Relaxed structures: PtPdSe3S

A uniaxial stress strained PtPdSe3S along [010]. Positive strain is tensile. Indices refer to the conventional cell of the ordered crystal (P21). The atoms and the rest of the lattice relaxed, so that the only stress is the imposed one.

PtPdSe3S (P21), -3% uniaxial strain along [010], relaxed in rev-vdW-DF2 (VASP):
{"group": "P2_1", "cell": {"a": 5.816, "b": 5.507, "c": 8.137, "beta": 91.68}, "sites": [["Pd", "2a", 0.2508, 0.4861, 0.4969], ["Pt", "2a", 0.2592, 0.0195, 0.0003], ["S", "2a", 0.3672, 0.4057, 0.9171], ["Se", "2a", 0.1279, 0.0855, 0.3995], ["Se", "2a", 0.1362, 0.6197, 0.0941], ["Se", "2a", 0.3698, 0.8835, 0.6037]]}

PtPdSe3S (P21), -1.5% uniaxial strain along [010], relaxed in rev-vdW-DF2 (VASP):
{"group": "P2_1", "cell": {"a": 5.815, "b": 5.592, "c": 8.02, "beta": 91.53}, "sites": [["Pd", "2a", 0.2507, 0.4862, 0.4967], ["Pt", "2a", 0.2592, 0.0193, 0.0003], ["S", "2a", 0.3675, 0.4027, 0.9185], ["Se", "2a", 0.1283, 0.089, 0.4007], ["Se", "2a", 0.1357, 0.6225, 0.0933], ["Se", "2a", 0.3696, 0.8802, 0.6026]]}

PtPdSe3S (P21), +1.5% uniaxial strain along [010], relaxed in rev-vdW-DF2 (VASP):
{"group": "P2_1", "cell": {"a": 5.811, "b": 5.762, "c": 7.799, "beta": 91.06}, "sites": [["Pd", "2a", 0.2506, 0.4878, 0.4968], ["Pt", "2a", 0.2592, 0.0176, 0.0005], ["S", "2a", 0.368, 0.3963, 0.9206], ["Se", "2a", 0.1299, 0.0968, 0.4029], ["Se", "2a", 0.1348, 0.6258, 0.0919], ["Se", "2a", 0.3685, 0.8758, 0.6005]]}

PtPdSe3S (P21), +3% uniaxial strain along [010], relaxed in rev-vdW-DF2 (VASP):
{"group": "P2_1", "cell": {"a": 5.807, "b": 5.848, "c": 7.699, "beta": 90.99}, "sites": [["Pd", "2a", 0.2505, 0.4873, 0.4967], ["Pt", "2a", 0.2591, 0.0181, 0.0008], ["S", "2a", 0.3679, 0.3947, 0.9216], ["Se", "2a", 0.1304, 0.0989, 0.4039], ["Se", "2a", 0.1346, 0.6282, 0.0915], ["Se", "2a", 0.3683, 0.8728, 0.5994]]}

PtPdSe3S (P21), +3% uniaxial strain along [010], other dimensions held, relaxed in rev-vdW-DF2 (VASP):
{"group": "P2_1", "cell": {"a": 5.814, "b": 5.848, "c": 7.906, "beta": 91.3}, "sites": [["Pd", "2a", 0.2504, 0.4875, 0.4974], ["Pt", "2a", 0.2591, 0.0174, 0.0008], ["S", "2a", 0.3679, 0.3941, 0.9241], ["Se", "2a", 0.1296, 0.0994, 0.4059], ["Se", "2a", 0.1348, 0.6281, 0.0888], ["Se", "2a", 0.3692, 0.8735, 0.5966]]}
